Relaxed structures: InGaAl2O6

In InGaAl2O6, one O atom in 18 (next to 2 Al, 1 Ga and 1 In) was replaced by N, P or Cl. All runs used one cell of 30 atoms, in which the atoms and the lattice relaxed.

InGaAl2O6 (Cm), relaxed in PBEsol (VASP):
{"group": "Cm", "cell": {"a": 12.32, "b": 3.069, "c": 5.894, "beta": 103.32}, "sites": [["Al", "2a", 0.0863, 0, 0.7913], ["Al", "2a", 0.3474, 0, 0.6899], ["Ga", "2a", 0.3975, 0.5, 0.195], ["In", "2a", 0.1549, 0.5, 0.3207], ["O", "2a", 0.0077, 0.5, 0.7435], ["O", "2a", 0.1664, 0, 0.0815], ["O", "2a", 0.1793, 0, 0.5945], ["O", "2a", 0.3348, 0.5, 0.4568], ["O", "2a", 0.3445, 0.5, 0.878], ["O", "2a", 0.4812, 0, 0.2488]]}

N substituting for O (next to 2 Al, 1 Ga and 1 In) in InGaAl2O6 (Cm), 1 in 18, spin-polarized, relaxed in PBEsol (VASP):
30
Lattice="-1.398 -3.0699 5.7432 -4.7737 -1.5351 -5.7761 6.1729 -4.6065 0.0321" pbc="T T T"
O 0.942 -4.612 -4.276
Al -3.311 -3.064 -3.996
O -1.368 -3.073 -3.422
O -3.491 -4.631 -2.652
N 2.653 -6.144 -2.64
In -1.461 -1.536 -1.853
In -1.468 -4.612 -1.849
O 0.561 -7.667 -1.418
O 0.565 -4.611 -1.398
Ga -4.647 -4.599 -1.177
Ga 1.57 -6.142 -1.088
Ga 1.528 -3.074 -1.114
O -1.934 -6.141 -0.47
O -1.928 -3.068 -0.48
O 4.235 -4.611 -0.449
O -4.403 -4.604 0.635
O 1.738 -6.143 0.735
O 1.75 -3.069 0.709
Al -1.345 -6.138 1.192
Al 4.81 -4.609 1.226
Al -1.349 -3.071 1.192
O -0.453 -4.602 1.476
O -0.452 -1.533 1.459
Al 1.455 -7.686 1.791
Al 1.448 -4.603 1.805
O 3.395 -4.606 2.348
O -2.769 -3.068 2.321
O 1.277 -6.113 3.145
In 3.3 -6.135 3.928
O -0.836 -4.608 4.309

P substituting for O (next to 2 Al, 1 Ga and 1 In) in InGaAl2O6 (Cm), 1 in 18, spin-polarized, relaxed in PBEsol (VASP):
30
Lattice="-1.4592 -3.092 5.8266 -4.9186 -1.5659 -5.8545 6.3592 -4.6323 0.0158" pbc="T T T"
O 0.993 -4.654 -4.35
Al -3.389 -3.183 -4.234
O -1.368 -3.124 -3.531
O -3.608 -4.751 -2.707
P 2.666 -6.256 -2.522
In -1.585 -4.627 -1.938
In -1.318 -1.536 -1.855
O 0.438 -7.81 -1.39
O 0.435 -4.562 -1.39
Ga -4.786 -4.615 -1.236
Ga 1.576 -3.144 -1.17
Ga 1.19 -6.177 -0.919
O -1.846 -6.178 -0.5
O 4.462 -4.64 -0.463
O -1.907 -3.094 -0.511
O -4.518 -4.636 0.6
O 1.8 -3.16 0.676
O 1.686 -6.137 0.815
Al -1.381 -6.195 1.209
Al 4.971 -4.633 1.236
Al -1.388 -3.094 1.183
O -0.446 -1.56 1.417
O -0.492 -4.635 1.528
Al 1.538 -7.689 1.73
Al 1.426 -4.627 1.885
O -2.819 -3.061 2.306
O 3.525 -4.641 2.367
O 1.313 -6.103 3.228
In 3.334 -6.19 3.953
O -0.782 -4.641 4.403

Cl substituting for O (next to 2 Al, 1 Ga and 1 In) in InGaAl2O6 (Cm), 1 in 18, relaxed in PBEsol (VASP):
30
Lattice="-1.3983 -3.0954 5.8782 -4.9104 -1.5525 -5.9479 6.3041 -4.6414 0.0669" pbc="T T T"
O 0.981 -4.638 -4.349
Al -3.405 -3.198 -4.291
O -1.475 -3.075 -3.619
O -3.581 -4.656 -2.819
Cl 2.569 -6.204 -2.43
In -1.588 -4.585 -2.001
In -1.321 -1.551 -1.794
O 0.481 -4.544 -1.555
O 0.525 -7.817 -1.516
Ga -4.695 -4.609 -1.218
Ga 1.601 -3.148 -1.174
Ga 0.647 -6.165 -0.724
O -1.399 -6.184 -0.493
O -1.919 -3.128 -0.488
O 4.437 -4.616 -0.414
O -4.554 -4.633 0.666
O 1.807 -3.17 0.674
O 1.699 -6.137 0.753
Al -1.378 -3.113 1.202
Al -1.35 -6.189 1.317
Al 4.965 -4.637 1.28
O -0.433 -1.574 1.452
O -0.445 -4.633 1.571
Al 1.553 -7.669 1.755
Al 1.5 -4.626 1.879
O -2.851 -3.118 2.288
O 3.501 -4.651 2.395
O 1.363 -6.178 3.201
In 3.375 -6.249 3.961
O -0.68 -4.645 4.448
